Crystal record: Nb2ZrTi2N5 (Cm)

This crystal was derived from Hf2ZrTi2N5 (Cm; itself made from TiN by substitution) by replacing Hf by Nb.

Method
VASP relaxed the cell in PBE, with PBE PAW potentials (N, Ti_sv, Zr_sv, Nb_sv), a 520 eV cutoff, Gaussian smearing of 0.1 eV. A copy was also relaxed with the machine-learned potential PET-OMat-S.

Computing times, on virtual CPUs of a shared server
Method | k-points | One run
PBE (VASP) | 8×8×6 | 3.2 min on 4 CPUs
r2SCAN (VASP) | 8×8×6 | 3.9 min on 8 CPUs
PET-OMat-S | n/a | under 1 s on 1 CPU
One run is the wall time to compute the 10-atom cell from scratch, at fixed geometry with those k-points, plus any analysis of its bands, orbitals and charges, which differs between methods.

The density of states is a broadened average over interpolated bands, and can be 20% or more from the value at the Fermi level itself.

Structure
The crystal is monoclinic (Cm). Its primitive cell in POSCAR format:
Nb2ZrTi2N5
1.0
3.4963 -3.4874 -2.2004
3.4963 -3.4874 2.2004
-6.9464 0.0225 0
N Ti Zr Nb
5 2 1 2
Direct
0.1105 0.1105 0.8065
0.3016 0.3016 0.4047
0.4899 0.4899 0.9928
0.6929 0.6929 0.5873
0.9064 0.9064 0.2062
0.1892 0.1892 0.5966
0.4067 0.4067 0.2141
0.9973 0.9973 0.995
0.6025 0.6025 0.8018
0.803 0.803 0.3949

Properties
Property | Method and value
Formation energy (eV/atom) | PBE gives −1.441, PET-OMat-S gives −1.440
Volume per atom (Å³) | PBE gives 10.63, PET-OMat-S gives 10.75
Bulk modulus (GPa) | PET-OMat-S gives 262
Density of states at E_F (states/eV per atom) | PBE gives 0.40

It has no band gap in PBE, and the states at the Fermi level are mainly Ti d and Nb d.

Stability
At 0 K, PET-OMat-S finds no imaginary vibration in a supercell of 80 atoms.